Relaxed structures: MgZn4O5

In MgZn4O5, every Mg atom was replaced by Cd or Sn. Each began in the structure of MgZn4O5, and the atoms and the lattice relaxed within its symmetry.

CdZn4O5 (R3m), relaxed in PBEsol (VASP):
{"group": "R3m", "cell": {"a": 3.272, "c": 40.857}, "sites": [["Cd", "3a", 0, 0, 0.8017], ["O", "3a", 0, 0, 0.0468], ["O", "3a", 0, 0, 0.2526], ["O", "3a", 0, 0, 0.4433], ["O", "3a", 0, 0, 0.6497], ["O", "3a", 0, 0, 0.8555], ["Zn", "3a", 0, 0, 0.2044], ["Zn", "3a", 0, 0, 0.3958], ["Zn", "3a", 0, 0, 0.6016], ["Zn", "3a", 0, 0, 0.9987]]}

SnZn4O5 (R3m), unstable to distortion according to a learned potential, relaxed in PBEsol (VASP):
{"group": "R3m", "cell": {"a": 3.246, "c": 42.219}, "sites": [["O", "3a", 0, 0, 0.0447], ["O", "3a", 0, 0, 0.2544], ["O", "3a", 0, 0, 0.4395], ["O", "3a", 0, 0, 0.6495], ["O", "3a", 0, 0, 0.8598], ["Sn", "3a", 0, 0, 0.8028], ["Zn", "3a", 0, 0, 0.2073], ["Zn", "3a", 0, 0, 0.3924], ["Zn", "3a", 0, 0, 0.6022], ["Zn", "3a", 0, 0, 0.9973]]}

CdZn4O5 (R3m), held on the lattice of MgZn4O5, relaxed in PBEsol (VASP):
{"group": "R3m", "cell": {"a": 3.228, "c": 39.393}, "sites": [["Cd", "3a", 0, 0, 0.1982], ["O", "3a", 0, 0, 0.1436], ["O", "3a", 0, 0, 0.3499], ["O", "3a", 0, 0, 0.5568], ["O", "3a", 0, 0, 0.7468], ["O", "3a", 0, 0, 0.953], ["Zn", "3a", 0, 0, 0.0019], ["Zn", "3a", 0, 0, 0.3989], ["Zn", "3a", 0, 0, 0.6051], ["Zn", "3a", 0, 0, 0.7958]]}
